Relaxed structures: ScNbInC

In ScNbInC, every Nb atom was replaced by Ti, V, Cr or Ta. Each began in the structure of ScNbInC, and the atoms and the lattice relaxed within its symmetry.

ScCrInC (P-6m2), held on the lattice of ScNbInC, spin-polarized, relaxed in PBEsol (GPAW):
{"group": "P-6m2", "cell": {"a": 3.202, "c": 14.71}, "sites": [["C", "2g", 0, 0, 0.2789], ["Cr", "2i", "2/3", "1/3", 0.3375], ["In", "1d", "1/3", "2/3", 0.5], ["In", "1e", "2/3", "1/3", 0], ["Sc", "2h", "1/3", "2/3", 0.1879]]}
